Relaxed structures: NaBH3

In NaBH3, one Na atom in 12 was replaced by Li or K. All runs used one cell of 60 atoms, in which the atoms and the lattice relaxed.

NaBH3 (P-1), relaxed in r2SCAN+D3(BJ)-ATM:
{"group": "P-1", "cell": {"a": 4.409, "b": 4.751, "c": 5.432, "alpha": 85.7, "beta": 66.16, "gamma": 62.38}, "sites": [["B", "2i", 0.3631, 0.1089, 0.664], ["H", "2i", 0.0265, 0.2811, 0.7138], ["H", "2i", 0.3661, 0.9276, 0.8389], ["H", "2i", 0.4758, 0.282, 0.7153], ["Na", "2i", 0.0116, 0.2243, 0.2539]]}

Li substituting for Na in NaBH3 (P-1), 1 in 12, relaxed in r2SCAN:
60
Lattice="-6.6014 0.7168 -5.0068 6.6918 0.7595 -4.9198 2.2844 -7.6447 -4.9136" pbc="T T T"
H 1.456 -5.827 -13.959
B 1.208 -6.247 -11.514
B 5.678 -6.229 -11.491
H 0.193 -5.577 -11.292
Na 1.228 -3.497 -11.158
H 2.168 -5.573 -11.128
H 4.703 -5.564 -11.13
H -1.012 -2.887 -10.729
H 3.443 -2.821 -10.67
H 1.199 -2.488 -9.094
H 3.437 -6.798 -9.035
H -1.181 -6.551 -9.021
Li -3.208 -6.148 -8.853
Na 1.202 -6.166 -8.66
H -1.889 0.214 -8.674
Na 5.661 -6.164 -8.628
Na -1.061 -1.958 -8.649
Na 3.413 -1.888 -8.595
H 0.211 -4.081 -8.519
H 2.195 -4.072 -8.506
H 4.639 -4.087 -8.472
H 0.073 0.158 -8.496
H 2.305 0.193 -8.516
H -4.214 -4.361 -8.436
H -2.226 -4.347 -8.411
H 6.623 -4.081 -8.439
B -0.914 0.861 -8.265
B -3.227 -3.645 -8.239
B 1.198 -3.388 -8.248
B 5.625 -3.391 -8.201
B -3.256 -2.79 -6.696
B 3.406 -6.876 -6.559
B 1.173 -2.74 -6.614
B 5.61 -2.715 -6.578
H -4.265 -2.096 -6.525
H -2.28 -2.053 -6.51
H 2.403 -6.186 -6.368
H 0.173 -2.062 -6.357
H -0.01 -6.311 -6.317
H 4.396 -6.177 -6.338
Na 3.4 -4.168 -6.292
H 2.158 -2.047 -6.329
H 4.619 -2.013 -6.336
H 6.608 -2.038 -6.315
Na 1.154 0.028 -6.268
Na -1.054 -4.242 -6.224
Na -3.334 -0.016 -6.164
Na 5.663 0.029 -6.104
H 1.171 -3.65 -5.779
H -1.129 0.448 -5.811
H 3.433 0.462 -5.792
H -5.489 0.653 -5.736
H 3.382 -3.555 -4.168
H -1.057 -3.264 -4.141
Na 1.2 -2.761 -3.703
H -2.416 -0.51 -3.713
H 0.163 -0.713 -3.457
H 2.155 -0.693 -3.432
B -3.404 0.134 -3.33
B 1.148 -0.003 -3.225

Li substituting for Na in NaBH3 (P-1), 1 in 12, relaxed in PBEsol:
60
Lattice="-6.5598 0.706 -4.9934 6.6496 0.7494 -4.9065 2.2697 -7.6622 -4.919" pbc="T T T"
H 1.454 -5.845 -13.948
B 1.203 -6.277 -11.502
B 5.638 -6.256 -11.481
H 0.178 -5.603 -11.28
H 2.171 -5.599 -11.108
H 4.654 -5.588 -11.114
Na 1.219 -3.535 -11.142
H -1.005 -2.92 -10.697
H 3.421 -2.86 -10.635
H 1.19 -2.505 -9.094
H 3.416 -6.818 -9.039
H -1.182 -6.562 -9.027
Li -3.187 -6.183 -8.81
H -1.887 0.2 -8.668
Na 1.194 -6.182 -8.649
Na 5.624 -6.179 -8.616
Na -1.055 -1.972 -8.631
Na 3.39 -1.9 -8.58
H 0.194 -4.107 -8.511
H 2.195 -4.096 -8.5
H 4.595 -4.11 -8.466
H 0.091 0.144 -8.48
H 2.273 0.178 -8.5
H -4.2 -4.399 -8.427
H -2.198 -4.384 -8.404
H 6.595 -4.104 -8.432
B -3.206 -3.674 -8.225
B 1.189 -3.409 -8.237
B 5.589 -3.41 -8.189
B -0.906 0.85 -8.245
B -3.235 -2.816 -6.686
B 3.385 -6.897 -6.558
B 1.166 -2.756 -6.607
B 5.574 -2.731 -6.568
H -4.253 -2.117 -6.512
H -2.252 -2.073 -6.495
H 2.371 -6.203 -6.367
H 0.001 -6.325 -6.322
H 4.384 -6.193 -6.337
Na 3.378 -4.197 -6.282
H 0.156 -2.075 -6.346
H 2.159 -2.059 -6.318
H 6.582 -2.051 -6.302
H 4.576 -2.024 -6.32
Na 1.147 0.004 -6.251
Na -1.045 -4.266 -6.22
Na -3.316 -0.038 -6.154
Na 5.629 0.01 -6.092
H 1.164 -3.671 -5.762
H -1.123 0.428 -5.787
H 3.411 0.446 -5.769
H -5.455 0.64 -5.702
H 3.362 -3.569 -4.176
H -1.051 -3.267 -4.151
Na 1.194 -2.766 -3.696
H -2.39 -0.516 -3.719
H 0.147 -0.725 -3.454
H 2.157 -0.704 -3.43
B -3.384 0.13 -3.326
B 1.141 -0.012 -3.215

Li substituting for Na in NaBH3 (P-1), 1 in 12, relaxed in r2SCAN+D3(BJ)-ATM:
60
Lattice="-6.5507 0.705 -4.9586 6.6396 0.7464 -4.8716 2.267 -7.582 -4.8755" pbc="T T T"
H 1.437 -5.785 -13.844
B 1.203 -6.202 -11.406
B 5.631 -6.185 -11.38
H 0.187 -5.535 -11.182
Na 1.218 -3.479 -11.053
H 2.162 -5.528 -11.022
H 4.656 -5.521 -11.019
H -1.005 -2.889 -10.621
H 3.415 -2.825 -10.559
H 3.41 -6.733 -8.966
H -1.165 -6.493 -8.951
H 1.189 -2.461 -9.02
Li -3.185 -6.097 -8.788
Na 1.194 -6.118 -8.585
Na 5.617 -6.118 -8.554
Na -1.055 -1.949 -8.569
H -1.889 0.193 -8.598
H 0.202 -4.057 -8.453
Na 3.388 -1.88 -8.516
H -4.187 -4.332 -8.371
H 4.597 -4.064 -8.408
H 6.579 -4.058 -8.375
H 2.184 -4.047 -8.441
H 0.073 0.139 -8.425
H 2.286 0.177 -8.444
H -2.205 -4.319 -8.348
B -3.202 -3.615 -8.174
B 1.187 -3.364 -8.18
B -0.914 0.84 -8.191
B 5.582 -3.37 -8.135
B -3.231 -2.775 -6.626
B 3.38 -6.825 -6.495
B 1.163 -2.726 -6.546
B 5.566 -2.701 -6.512
H -4.238 -2.081 -6.453
H -2.256 -2.04 -6.439
H -0.005 -6.259 -6.252
H 2.377 -6.136 -6.3
H 4.369 -6.128 -6.27
H 0.164 -2.05 -6.286
H 2.147 -2.035 -6.256
H 4.576 -2.001 -6.267
Na -1.046 -4.212 -6.168
Na 3.373 -4.137 -6.24
H 6.563 -2.024 -6.247
Na 1.145 0.019 -6.208
Na -3.304 -0.025 -6.105
Na 5.614 0.019 -6.048
H 1.162 -3.642 -5.719
H -1.114 0.429 -5.745
H 3.401 0.44 -5.726
H -5.447 0.622 -5.673
H 3.356 -3.508 -4.145
H -1.048 -3.225 -4.116
Na 1.193 -2.738 -3.674
H -2.385 -0.517 -3.685
H 0.153 -0.712 -3.435
H 2.145 -0.691 -3.412
B -3.372 0.127 -3.303
B 1.138 -0.005 -3.201

Li substituting for Na in NaBH3 (P-1), 1 in 12, relaxed in HSE06:
60
Lattice="-6.6357 0.7361 -5.0571 6.728 0.7793 -4.9711 2.2968 -7.6662 -4.9372" pbc="T T T"
H 1.479 -5.819 -14.061
B 1.214 -6.235 -11.613
B 5.711 -6.218 -11.593
H 0.197 -5.564 -11.398
Na 1.236 -3.471 -11.256
H 2.172 -5.559 -11.223
H 4.737 -5.552 -11.228
H -1.016 -2.854 -10.837
H 3.463 -2.788 -10.781
H 1.208 -2.486 -9.161
H 3.456 -6.815 -9.083
H -1.201 -6.564 -9.074
Li -3.223 -6.143 -8.933
H -1.883 0.243 -8.751
Na 1.207 -6.178 -8.726
Na 5.694 -6.176 -8.694
Na -1.061 -1.949 -8.73
Na 3.43 -1.878 -8.68
H 0.22 -4.079 -8.577
H 2.204 -4.069 -8.563
H 0.08 0.186 -8.561
H 2.314 0.221 -8.587
H -4.229 -4.36 -8.5
H -2.241 -4.344 -8.474
H 4.669 -4.084 -8.53
H 6.653 -4.076 -8.498
B -3.243 -3.641 -8.305
B 1.206 -3.383 -8.308
B 5.654 -3.385 -8.262
B -0.908 0.891 -8.338
B -3.272 -2.783 -6.764
B 1.179 -2.728 -6.677
B 3.425 -6.887 -6.602
B 5.64 -2.703 -6.642
H -4.28 -2.087 -6.598
H -2.296 -2.045 -6.584
H -0.012 -6.318 -6.375
H 2.421 -6.196 -6.414
H 4.414 -6.186 -6.383
H 0.179 -2.048 -6.425
H 2.164 -2.032 -6.395
H 4.649 -2.001 -6.402
H 6.638 -2.024 -6.381
Na -1.059 -4.236 -6.272
Na 3.417 -4.16 -6.337
Na 1.161 0.061 -6.329
Na -3.349 0.01 -6.224
Na 5.692 0.056 -6.162
H -1.139 0.482 -5.883
H 3.457 0.495 -5.866
H 1.177 -3.635 -5.836
H -5.517 0.686 -5.8
H 3.401 -3.574 -4.189
H -1.065 -3.281 -4.157
Na 1.204 -2.772 -3.731
H -2.444 -0.501 -3.741
H 0.169 -0.707 -3.474
H 2.161 -0.687 -3.449
B -3.431 0.143 -3.356
B 1.154 0.004 -3.243

K substituting for Na in NaBH3 (P-1), 1 in 12, relaxed in r2SCAN:
60
Lattice="-6.676 0.7251 -5.0776 6.7474 0.769 -4.9632 2.2969 -7.8619 -4.9838" pbc="T T T"
B 1.173 -6.389 -11.693
B 5.757 -6.378 -11.663
H 0.173 -5.7 -11.455
H 2.16 -5.677 -11.473
H 4.762 -5.668 -11.473
Na 1.178 -3.577 -11.322
H 3.438 -3.088 -10.923
H -1.016 -2.958 -10.864
H -0.89 -7.176 -9.212
H 3.443 -6.885 -9.233
H 1.197 -2.732 -9.208
H 7.791 -7.074 -9.124
K -3.255 -6.269 -8.791
H -4.276 -3.937 -8.755
Na 3.429 -2.098 -8.786
Na -0.977 -2.028 -8.772
Na 1.21 -6.363 -8.717
Na 5.657 -6.338 -8.665
H -2.305 -3.93 -8.746
H 0.195 -4.283 -8.54
H 2.187 -4.275 -8.507
H 4.682 -4.251 -8.507
H 6.674 -4.25 -8.5
H -2.104 -0.047 -8.475
H -0.114 0.034 -8.508
H 2.496 -0.017 -8.459
B -3.295 -3.273 -8.402
B 1.186 -3.577 -8.305
B 5.675 -3.553 -8.273
B -1.137 0.697 -8.292
B 3.426 -7.186 -6.755
B -3.301 -2.857 -6.692
B 1.168 -2.817 -6.717
B 5.655 -2.82 -6.672
H 2.435 -6.503 -6.454
H 0 -6.444 -6.46
H 0.172 -2.115 -6.499
H 2.16 -2.115 -6.494
H 4.649 -2.139 -6.451
H 4.412 -6.499 -6.443
H 6.638 -2.106 -6.429
Na -3.283 -0.098 -6.385
Na -1.017 -4.329 -6.295
H -4.292 -2.201 -6.344
H -2.308 -2.211 -6.333
Na 1.179 -0.012 -6.281
Na 5.608 -0.034 -6.271
Na 3.404 -4.264 -6.197
H -5.549 0.464 -6.039
H 1.165 -3.665 -5.816
H -1.102 0.619 -5.818
H 3.428 0.653 -5.768
H -1.07 -3.461 -4.199
H 3.383 -3.004 -4.055
Na 1.081 -2.706 -3.738
H 0.145 -0.616 -3.691
H 2.13 -0.625 -3.679
H -2.263 -0.843 -3.425
B 1.14 0.065 -3.416
B -3.242 -0.105 -3.279

K substituting for Na in NaBH3 (P-1), 1 in 12, relaxed in r2SCAN+D3(BJ)-ATM:
60
Lattice="-6.6393 0.7136 -5.0256 6.7031 0.7579 -4.9028 2.279 -7.799 -4.9346" pbc="T T T"
B 1.156 -6.354 -11.557
B 5.718 -6.34 -11.526
H 0.157 -5.667 -11.312
H 2.143 -5.647 -11.322
H 4.725 -5.633 -11.323
Na 1.163 -3.568 -11.199
H 3.413 -3.099 -10.803
H -1.013 -2.963 -10.738
H -0.897 -7.114 -9.13
H 3.413 -6.812 -9.141
H 1.183 -2.705 -9.122
H 7.743 -6.993 -9.033
K -3.237 -6.206 -8.69
H -4.265 -3.898 -8.691
H -2.297 -3.888 -8.686
Na 3.398 -2.089 -8.698
Na -0.973 -2.011 -8.684
Na 1.189 -6.316 -8.624
Na 5.617 -6.288 -8.565
H 0.177 -4.255 -8.466
H 2.168 -4.252 -8.431
H 4.64 -4.222 -8.43
H 6.631 -4.221 -8.431
H -2.102 -0.047 -8.408
H -0.112 0.032 -8.435
H 2.464 -0.03 -8.373
B -3.285 -3.237 -8.331
B 1.17 -3.554 -8.226
B 5.634 -3.527 -8.193
B -1.134 0.692 -8.212
B 3.404 -7.133 -6.672
B -3.284 -2.848 -6.619
B 1.157 -2.801 -6.638
B 5.62 -2.808 -6.59
H 2.414 -6.453 -6.365
H 0.005 -6.398 -6.382
H 4.389 -6.45 -6.357
H 0.162 -2.1 -6.418
H 2.15 -2.103 -6.412
H 4.616 -2.128 -6.361
H -4.273 -2.199 -6.258
H -2.293 -2.206 -6.253
H 6.604 -2.098 -6.343
Na -3.271 -0.114 -6.317
Na -1.009 -4.307 -6.224
Na 1.17 -0.021 -6.208
Na 5.576 -0.045 -6.188
Na 3.379 -4.239 -6.121
H -5.516 0.44 -5.959
H 1.152 -3.651 -5.743
H -1.105 0.582 -5.744
H 3.411 0.622 -5.687
H -1.071 -3.417 -4.168
H 3.355 -2.95 -4.023
Na 1.063 -2.677 -3.7
H 0.133 -0.607 -3.663
H 2.116 -0.619 -3.656
H -2.249 -0.847 -3.405
B 1.128 0.069 -3.383
B -3.227 -0.11 -3.253

K substituting for Na in NaBH3 (P-1), 1 in 12, relaxed in HSE06:
60
Lattice="-6.7189 0.7439 -5.1311 6.7909 0.7876 -5.0158 2.3118 -7.8897 -5.0113" pbc="T T T"
B 1.181 -6.385 -11.802
B 5.794 -6.373 -11.772
H 0.18 -5.695 -11.566
H 2.168 -5.67 -11.586
H 4.799 -5.66 -11.586
Na 1.184 -3.557 -11.424
H 3.46 -3.064 -11.039
H -1.022 -2.93 -10.979
H -0.893 -7.2 -9.27
H 3.465 -6.909 -9.291
H 1.204 -2.732 -9.278
H 7.839 -7.1 -9.182
K -3.276 -6.286 -8.864
Na 3.452 -2.09 -8.869
Na -0.985 -2.02 -8.852
Na 1.219 -6.378 -8.789
H -4.298 -3.934 -8.821
H -2.326 -3.927 -8.814
Na 5.692 -6.354 -8.737
H 0.203 -4.282 -8.602
H 2.196 -4.273 -8.572
H 4.718 -4.25 -8.57
H 6.71 -4.249 -8.562
H -2.114 -0.023 -8.55
H -0.124 0.056 -8.585
B -3.316 -3.27 -8.468
H 2.521 0.007 -8.535
B 1.194 -3.575 -8.37
B -1.146 0.722 -8.369
B 5.712 -3.551 -8.337
B 3.448 -7.202 -6.811
B -3.323 -2.851 -6.759
B 1.176 -2.81 -6.784
B 5.692 -2.813 -6.739
H 0.179 -2.108 -6.566
H 2.169 -2.108 -6.563
H -0.006 -6.457 -6.519
H 2.457 -6.519 -6.511
H 4.435 -6.516 -6.502
H 4.685 -2.131 -6.518
H 6.674 -2.097 -6.498
H -4.313 -2.194 -6.41
H -2.329 -2.205 -6.401
Na -3.301 -0.074 -6.449
Na -1.022 -4.327 -6.345
Na 1.188 0.012 -6.343
Na 5.641 -0.009 -6.336
Na 3.426 -4.259 -6.246
H -5.584 0.495 -6.12
H 1.173 -3.656 -5.879
H -1.108 0.656 -5.892
H 3.449 0.691 -5.842
H -1.076 -3.481 -4.216
H 3.404 -3.018 -4.068
Na 1.09 -2.717 -3.769
H 0.153 -0.612 -3.717
H 2.139 -0.62 -3.706
H -2.281 -0.836 -3.447
B 1.148 0.07 -3.443
B -3.26 -0.097 -3.304
